Relaxed structures: ZnSe

One point defect at a time was put into ZnSe: Zn vacancy (site 2 of 4); Se vacancy (site 2 of 4); Se vacancy (site 4 of 4). The perfect cell has 32 atoms. Its lattice was held, and the atoms relaxed.

A neutral Zn vacancy (site 2 of 4) in ZnSe (R3m), 32-atom cell, spin-polarized, relaxed in r2SCAN:
{"group": "R3m", "cell": {"a": 8.006, "c": 39.337}, "sites": [["Se", "3a", 0, 0, 0.3545], ["Se", "3a", 0, 0, 0.5204], ["Se", "3a", 0, 0, 0.7744], ["Se", "3a", 0, 0, 0.9374], ["Se", "9b", 0.0002, 0.5001, 0.3543], ["Se", "9b", 0.0002, 0.5001, 0.9375], ["Se", "9b", 0.0018, 0.5009, 0.7708], ["Se", "9b", 0.0068, 0.5034, 0.5202], ["Zn", "3a", 0, 0, 0.4175], ["Zn", "3a", 0, 0, 0.5827], ["Zn", "3a", 0, 0, 0.9999], ["Zn", "9b", 0.0063, 0.5032, 0.8336], ["Zn", "9b", 0.0119, 0.5059, 0.4172], ["Zn", "9b", 0.1667, 0.3334, 0.3333], ["Zn", "9b", 0.1672, 0.3344, 0.915]]}

A neutral Zn vacancy (site 2 of 4) in ZnSe (R3m), 32-atom cell, spin-polarized, relaxed in PBEsol:
{"group": "R3m", "cell": {"a": 7.96, "c": 39.11}, "sites": [["Se", "3a", 0, 0, 0.0625], ["Se", "3a", 0, 0, 0.2242], ["Se", "3a", 0, 0, 0.4798], ["Se", "3a", 0, 0, 0.6454], ["Se", "9b", 0.167, 0.334, 0.3961], ["Se", "9b", 0.167, 0.334, 0.9789], ["Se", "9b", 0.1678, 0.3356, 0.5624], ["Se", "9b", 0.1729, 0.3459, 0.8136], ["Zn", "3a", 0, 0, 0.4174], ["Zn", "3a", 0, 0, 0.5824], ["Zn", "3a", 0, 0, 0.9999], ["Zn", "9b", 0.0005, 0.5002, 0.4187], ["Zn", "9b", 0.1667, 0.3334, 0.3335], ["Zn", "9b", 0.1706, 0.3413, 0.4994], ["Zn", "9b", 0.1734, 0.3468, 0.916]]}

A neutral Se vacancy (site 2 of 4) in ZnSe (R3m), 32-atom cell, relaxed in r2SCAN:
31
Lattice="-4.0028 6.9331 0 -4.0028 -6.9331 0 0 4.6221 13.1122" pbc="T T T"
Zn -2.066 -3.431 0.025
Zn -4.002 0.026 0
Zn -2.026 3.45 0
Zn -0.135 0.076 0.135
Se -6.066 -1.122 0.788
Se -4.039 2.33 0.824
Se -4.045 -4.522 1.013
Se -2.11 -1.172 1.013
Zn -6.558 -0.838 3.108
Zn -3.889 2.243 3.271
Zn -3.904 -4.175 3.589
Zn -2.341 -1.468 3.589
Se -1.917 1.105 4.104
Se -5.981 1.232 4.135
Se -4.059 4.56 4.135
Zn -3.756 -2.456 5.948
Zn -5.973 1.075 6.621
Zn -1.963 1.131 6.551
Zn -3.919 4.632 6.621
Se -1.801 5.66 7.241
Se -6 5.721 7.328
Se -3.954 9.266 7.328
Se -3.968 2.289 7.388
Zn -1.962 5.753 9.729
Zn -3.996 2.305 9.839
Zn -6.036 5.751 9.824
Zn -3.998 9.282 9.824
Se -6.007 1.136 10.64
Se -3.989 4.631 10.64
Se -1.993 1.148 10.669
Se -4.032 -2.297 10.753

A neutral Se vacancy (site 2 of 4) in ZnSe (R3m), 32-atom cell, relaxed in PBEsol:
31
Lattice="-3.9802 6.8938 0 -3.9802 -6.8938 0 0 4.5959 13.0365" pbc="T T T"
Zn -2.058 -3.41 0.025
Zn -0.137 0.077 0.15
Se -6.029 -1.117 0.776
Se -4.02 2.319 0.819
Se -4.023 -4.493 1.02
Se -2.103 -1.167 1.02
Zn -6.517 -0.835 3.091
Zn -3.863 2.228 3.254
Zn -3.884 -4.142 3.578
Zn -2.337 -1.462 3.578
Se -1.897 1.093 4.075
Se -5.948 1.233 4.115
Se -4.044 4.531 4.115
Zn -3.732 -2.443 5.894
Zn -1.951 1.124 6.511
Zn -5.94 1.066 6.584
Zn -3.895 4.608 6.584
Se -5.755 -1.275 7.191
Se -3.945 2.276 7.343
Se -5.972 5.686 7.281
Se -3.932 9.22 7.281
Zn -1.947 5.718 9.667
Zn -3.973 2.292 9.781
Zn -6.006 5.717 9.766
Zn -3.976 9.234 9.766
Se -5.974 1.127 10.574
Se -1.981 1.142 10.606
Se -3.965 4.607 10.574
Se -4.011 -2.282 10.701
Zn -3.977 4.624 13.034
Zn -2.015 8.023 13.034

A neutral Se vacancy (site 4 of 4) in ZnSe (R3m), 32-atom cell, relaxed in r2SCAN:
31
Lattice="-4.0028 6.9331 0 -4.0028 -6.9331 0 0 4.6221 13.1122" pbc="T T T"
Zn -2.55 -3.781 0.56
Se -2.062 -1.218 0.857
Se -5.979 -1.137 0.867
Se -4.09 2.294 0.857
Zn -3.734 -4.464 2.701
Zn -1.964 -1.037 3.321
Zn -3.884 2.29 3.321
Zn -5.954 -1.123 3.391
Se -1.757 1.3 3.961
Se -3.928 -2.297 4.069
Se -5.958 1.219 4.069
Se -3.975 4.642 4.097
Zn -1.921 1.205 6.433
Zn -3.967 -2.307 6.532
Zn -5.986 1.19 6.532
Zn -3.987 4.635 6.556
Se -3.948 2.306 7.359
Se -5.984 5.833 7.359
Se -1.973 5.798 7.368
Se -3.981 9.26 7.43
Zn -3.945 2.269 9.827
Zn -2.051 5.753 9.822
Zn -6.016 5.854 9.827
Zn -4.133 9.173 9.896
Se -4.024 -2.315 10.648
Se -6.022 1.144 10.647
Se -4.043 4.603 10.633
Se -2.091 1.107 10.904
Zn -2.378 8.25 13.006
Zn -4.054 11.157 13.008
Zn -3.962 4.649 13.07

A neutral Se vacancy (site 4 of 4) in ZnSe (R3m), 32-atom cell, relaxed in PBEsol:
31
Lattice="-3.9802 6.8938 0 -3.9802 -6.8938 0 0 4.5959 13.0365" pbc="T T T"
Zn -2.541 -3.761 0.525
Se -2.052 -1.225 0.85
Se -4.08 2.287 0.85
Se -5.935 -1.125 0.873
Zn -3.721 -4.443 2.673
Zn -1.955 -1.033 3.298
Zn -3.865 2.275 3.298
Zn -5.92 -1.116 3.375
Se -1.74 1.297 3.928
Se -3.906 -2.296 4.04
Se -5.935 1.218 4.04
Se -3.956 4.613 4.073
Zn -1.907 1.2 6.39
Zn -3.945 -2.299 6.495
Zn -5.956 1.185 6.495
Zn -3.966 4.608 6.519
Se -3.924 2.29 7.314
Se -5.952 5.803 7.314
Se -1.961 5.765 7.321
Se -3.96 9.207 7.397
Zn -3.923 2.254 9.77
Zn -2.039 5.72 9.765
Zn -5.983 5.822 9.77
Zn -4.107 9.122 9.858
Se -4 -2.299 10.586
Se -5.984 1.138 10.586
Se -4.022 4.575 10.569
Se -2.083 1.099 10.861
Zn -2.341 8.198 12.946
Zn -4.025 11.112 12.945
Zn -3.935 4.625 12.997
